Relaxed structures: RuV3O8

A uniaxial stress strained RuV3O8 along [001]. Positive strain is tensile. Indices refer to the conventional cell of the ordered crystal (Cmmm). On the tetragonal axes of the simpler crystal in which Ru and V aren't told apart, [001] is of the type <001>. The atoms and the rest of the lattice relaxed, so that the only stress is the imposed one.

RuV3O8 (Cmmm), -0.5% uniaxial strain along [001], spin-polarized, relaxed in PBE (VASP) (doubtful):
{"group": "Cmmm", "cell": {"a": 6.536, "b": 6.585, "c": 5.615}, "sites": [["O", "4g", 0.1967, 0.5, 0], ["O", "4h", 0.2021, 0.5, 0.5], ["O", "8n", 0, 0.2079, 0.2611], ["Ru", "2a", 0, 0, 0], ["V", "2d", 0, 0, 0.5], ["V", "4l", 0, 0.5, 0.2517]]}

RuV3O8 (Cmmm), -1% uniaxial strain along [001], spin-polarized, relaxed in PBE (VASP) (doubtful):
{"group": "Cmmm", "cell": {"a": 6.545, "b": 6.595, "c": 5.587}, "sites": [["O", "4g", 0.1973, 0.5, 0], ["O", "4h", 0.2024, 0.5, 0.5], ["O", "8n", 0, 0.2084, 0.261], ["Ru", "2a", 0, 0, 0], ["V", "2d", 0, 0, 0.5], ["V", "4l", 0, 0.5, 0.2515]]}

RuV3O8 (Cmmm), -1.5% uniaxial strain along [001], spin-polarized, relaxed in PBE (VASP) (doubtful):
{"group": "Cmmm", "cell": {"a": 6.554, "b": 6.605, "c": 5.559}, "sites": [["O", "4g", 0.1978, 0.5, 0], ["O", "4h", 0.2028, 0.5, 0.5], ["O", "8n", 0, 0.2088, 0.2609], ["Ru", "2a", 0, 0, 0], ["V", "2d", 0, 0, 0.5], ["V", "4l", 0, 0.5, 0.2512]]}

RuV3O8 (Cmmm), -1.5% uniaxial strain along [001], other dimensions held, spin-polarized, relaxed in PBE (VASP) (doubtful):
{"group": "Cmmm", "cell": {"a": 6.527, "b": 6.575, "c": 5.559}, "sites": [["O", "4g", 0.1978, 0.5, 0], ["O", "4h", 0.2031, 0.5, 0.5], ["O", "8n", 0, 0.209, 0.2609], ["Ru", "2a", 0, 0, 0], ["V", "2d", 0, 0, 0.5], ["V", "4l", 0, 0.5, 0.2512]]}
